Li3Fe2Si2O8 (Pc)

The starting structure is Materials Project mp-1177679.

VASP relaxed the atoms and the lattice in PBE+U, with PBE PAW potentials (Li_sv, O, Si, Fe_pv), a 520 eV cutoff, Gaussian smearing of 0.05 eV, U = 5.3 eV on Fe d and 4×5×2 k-points along the computed cell's own vectors. r2SCAN was run once at that geometry, with no U, from the same starting spins. The spins are collinear and spin–orbit coupling is left out, so no moment has an orbital part. An atom's moment is the part within a sphere round it, so the atoms' moments needn't add up to the cell's. In a test, such moments on V to Ni lay typically 0.2 to 0.4 μB from measured ordered moments. In a test, a search of spin orders like the one below ended with antiparallel spins for three in four known antiferromagnets, and with parallel ones for seven in eight ferromagnets.

Computing times, on virtual CPUs of a shared Intel Xeon server
Method | k-points | Work | Runs | Total CPU time
PBE+U (VASP) | 4×5×2 | 1 cell of 30 atoms, relaxed | 7 | 16 h
r2SCAN (VASP) | 4×5×2 | 1 cell of 30 atoms, fixed geometry | 1 | 8.3 h
A total includes any relaxation, mostly from another method's geometry, and further runs for band edges, spin states, other properties or references, whose cells and meshes can differ.

The PBE+U formation energy is against the pure elements, each relaxed by the same method but with no U on Fe. It includes the fitted corrections of Wang et al. (2021) that the Materials Project uses: −0.687 eV for each O and −2.256 eV for each Fe. In a test on known compounds, such values lay typically 0.05 eV per atom from measured enthalpies, and over 0.18 in one case of ten. It doesn't show whether the crystal is stable against other compounds.

The crystal is monoclinic, Pc (No. 7), with a = 6.527 Å, b = 5.135 Å, c = 10.630 Å, β = 91.1°. These and the sites are of the conventional cell, and the computed one has 30 atoms.

Element | Site | Position | Spin moment in PBE+U (μB) | Spin moment in r2SCAN (μB)
Li | 2a | 0.8813, 0.5659, 0.3440 | 0.00 | 0.00
Li | 2a | 0.3788, 0.0674, 0.1630 | 0.00 | 0.00
Li | 2a | 0.6241, 0.4570, 0.0729 | 0.00 | 0.00
O | 2a | 0.1219, 0.4997, 0.4399 | −0.02 | −0.07
O | 2a | 0.6324, 0.3879, 0.4093 | −0.02 | −0.05
O | 2a | 0.8309, 0.0460, 0.8278 | 0.14 | 0.15
O | 2a | 0.4280, 0.0416, 0.8350 | −0.02 | −0.07
O | 2a | 0.9307, 0.4367, 0.1601 | 0.11 | 0.12
O | 2a | 0.3520, 0.4537, 0.1526 | −0.01 | −0.04
O | 2a | 0.1259, 0.1189, 0.6169 | 0.13 | 0.14
O | 2a | 0.6521, 0.0451, 0.0550 | 0.11 | 0.12
Si | 2a | 0.6322, 0.0678, 0.4067 | 0.01 | 0.01
Si | 2a | 0.1366, 0.5639, 0.0884 | 0.00 | 0.00
Fe | 2a | 0.3642, 0.5791, 0.3399 | −3.72 | −3.72
Fe | 2a | 0.8926, 0.0643, 0.1643 | 4.26 | 3.99

Property | Method and value
Net spin moment of the 30-atom cell | PBE+U gives 2.00 μB, r2SCAN gives 1.25 μB
Formation energy | PBE+U gives −2.533 eV/atom
Volume | PBE+U gives 11.88 Å³ per atom

In PBE+U the state given has antiparallel spins that don't cancel, and a gap at the computed k-points. Its spins started with sizes of 5 μB on Fe. The crystal was first relaxed from a start with parallel spins, and two other patterns of signs were then tried at that geometry. The lower lay 3 meV per atom of Fe below the first state, so it was relaxed in its turn and is the one given. The first had parallel spins, with a net moment of 18.00 μB for this cell. So small a difference leaves the true order open. The relaxation kept the symmetry of the atoms and their starting spins. Any distortions of under 0.02 Å were then averaged out. r2SCAN reached another spin state than PBE+U did.